Relaxed structures: Sc2GaN3

One point defect at a time was put into Sc2GaN3: N vacancy (next to 3 Ga and 3 Sc); Ga vacancy; O interstitial. The perfect cell has 24 atoms. Its lattice was held, and the atoms relaxed.

A neutral N vacancy (next to 3 Ga and 3 Sc) in Sc2GaN3 (P-3m1), 24-atom cell, relaxed in PBE (VASP):
23
Lattice="3.1608 -5.4747 0 3.1608 5.4747 0 0 0 7.5882" pbc="T T T"
N 3.146 -1.835 1.201
N 4.738 0.923 1.203
N 3.17 3.639 1.203
Sc 3.119 -3.632 2.501
Sc 1.576 -0.96 2.501
Sc 4.738 -0.916 2.492
Sc 3.195 1.843 2.502
N 3.155 -0.003 3.781
N 1.577 2.731 3.781
N 4.737 2.733 3.79
N 3.16 5.472 3.781
Sc 3.159 -1.828 5.094
Sc 1.577 0.909 5.05
Sc 4.737 0.906 5.094
Sc 3.155 3.647 5.094
N 3.17 -3.662 6.416
N 1.576 -0.901 6.416
N 4.737 -0.917 6.417
N 3.144 1.813 6.417
Ga 4.739 -2.714 7.552
Ga 3.182 -0.017 7.552
Ga 6.3 -0.014 7.551
Ga 4.738 2.734 7.587

A neutral Ga vacancy in Sc2GaN3 (P-3m1), 24-atom cell, spin-polarized, relaxed in PBE (VASP):
{"group": "P-3m1", "cell": {"a": 6.322, "c": 7.588}, "sites": [["Ga", "3e", 0, 0.5, 0], ["N", "1b", 0, 0, 0.5], ["N", "2d", "1/3", "2/3", 0.8445], ["N", "3f", 0, 0.5, 0.5], ["N", "6i", 0.1751, 0.3501, 0.1674], ["Sc", "2d", "1/3", "2/3", 0.3374], ["Sc", "6i", 0.1629, 0.3257, 0.6832]]}

A neutral O interstitial in Sc2GaN3 (P-3m1), 24-atom cell, relaxed in PBE (VASP):
{"group": "P3m1", "cell": {"a": 6.322, "c": 7.588}, "sites": [["Ga", "1c", "2/3", "1/3", 0.9951], ["Ga", "3d", 0.1732, 0.3465, 0.001], ["N", "1a", 0, 0, 0.9144], ["N", "1b", "1/3", "2/3", 0.1423], ["N", "1c", "2/3", "1/3", 0.4879], ["N", "3d", 0.1705, 0.341, 0.4851], ["N", "3d", 0.342, 0.171, 0.1601], ["N", "3d", 0.5012, 0.0024, 0.8311], ["O", "1a", 0, 0, 0.7277], ["Sc", "1a", 0, 0, 0.3165], ["Sc", "1b", "1/3", "2/3", 0.6589], ["Sc", "3d", 0.3498, 0.1749, 0.6529], ["Sc", "3d", 0.5002, 0.0003, 0.3173]]}
